Crystal record: LiAgTe (Cmme)

LiAgTe was modelled from LiAgS (Cmme) by replacing S by Te.

How was it computed?
We optimised the atoms and lattice with plane-wave HSE06 in VASP, keeping the symmetry. We then ran PBEsol+D3(BJ)+SOC (GPAW) on the result. For comparison we relaxed it with r2SCAN (VASP).

Computing times, on virtual CPUs of a shared Intel Xeon server
Method | k-points | One run
HSE06 (VASP) | 4×4×3 | not given
r2SCAN (VASP) | 6×6×4 | not given
PBEsol+D3(BJ)+SOC (GPAW) | 6×6×4 | 2.2 min on 2 CPUs
MGGAC (VASP) | 6×6×4 | not given
rSCAN (VASP) | 6×6×4 | not given
B1WC (VASP) | 3×3×2 | not given
One run is the wall time to compute the 6-atom cell from scratch, at fixed geometry with those k-points, plus any analysis of its bands, orbitals and charges, which differs between methods. Semilocal runs correct the energies, forces and stresses of HSE06 (VASP) for a coarse k-mesh, and a single run's time leaves them out.

The HSE06 k-mesh is coarse, which can put its gap about 0.05 eV off.

Where are the atoms?
data_LiAgTe
_symmetry_space_group_name_H-M 'Cmme'
_symmetry_Int_Tables_number 67
_cell_length_a 6.519
_cell_length_b 7.427
_cell_length_c 6.848
_cell_angle_alpha 90
_cell_angle_beta 90
_cell_angle_gamma 90
loop_
_atom_site_label
_atom_site_fract_x
_atom_site_fract_y
_atom_site_fract_z
Li1 0.25 0 0
Te1 0 0.75 0.1938
Ag1 0.25 0.25 0.5

Li has 4 Te at 2.80 Å.

What does the calculation predict?
Property | Method and value
Band gap (eV) | HSE06 gives 2.64, r2SCAN gives 2.09, PBEsol+D3(BJ)+SOC gives 1.62
Formation energy (eV/atom) | HSE06 gives −0.620, r2SCAN gives −0.581
Volume per atom (Å³) | HSE06 gives 27.63, r2SCAN gives 27.03
Harmonic-mean electron mass (m_e) | r2SCAN gives 0.714
Harmonic-mean hole mass (m_e) | r2SCAN gives 0.54

In HSE06 the gap is indirect; the conduction edge is mainly Ag p. Local-orbital PBEsol in the program GPAW disagrees on the harmonic-mean electron mass, giving 0.274 m_e. PBEsol in the program Quantum ESPRESSO disagrees on the formation energy, giving −0.400 eV/atom.

What is known of its stability?
At 0 K, PBEsol in the program Quantum ESPRESSO finds it unstable, with imaginary vibration at the zone centre (down to 29i cm⁻¹).